Computed properties of CdSrNF (R3m)

CdSrNF was derived from BaSrNF (R3m; itself made from Ba2NF by substitution) by replacing Ba by Cd.

PBEsol: plane-wave DFT (VASP), gave the structure
SevenNet-0: machine-learned potential, relaxed for itself
MS2: meta-GGA DFT (VASP), at the PBEsol geometry

Computing times, on virtual CPUs of a shared server
Method | k-points | One run
PBEsol (VASP) | 11×11×11 | 88 s on 2 CPUs
MS2 (VASP) | 11×11×11 | 4.3 min on 2 CPUs
SevenNet-0 | n/a | under 1 s on 1 CPU
One run is the wall time to compute the 4-atom cell from scratch, at fixed geometry with those k-points, plus any analysis of its bands, orbitals and charges, which differs between methods.

A machine-learned potential finds that this structure, once disturbed, distorts and gains at least 39 meV per atom.

Property | Method and value
Band gap (eV) | PBEsol gives 0.55, MS2 gives 0.68
Formation energy (eV/atom) | PBEsol gives −1.349, SevenNet-0 gives −1.303
Volume per atom (Å³) | PBEsol gives 17.36, SevenNet-0 gives 19.37
Bulk modulus (GPa) | SevenNet-0 gives 33
Harmonic-mean electron mass (m_e) | PBEsol gives 0.266

In PBEsol the gap is nearly direct; the valence edge is mainly N p.

At 0 K, SevenNet-0 finds no imaginary vibration in a supercell of 32 atoms.

The crystal is trigonal (R3m). Its primitive cell in extended XYZ format, in Å:
4
Lattice="1.8524 3.2085 0 -1.8524 3.2085 0 0 -2.139 5.8417" pbc="T T T"
N 0 2.139 2.78
F 0 4.278 5.491
Sr 0 0 4.334
Cd 0 4.278 1.999

Sr has 3 F at 2.43 and 3 N at 2.64 Å; Cd has 3 N at 2.28 Å.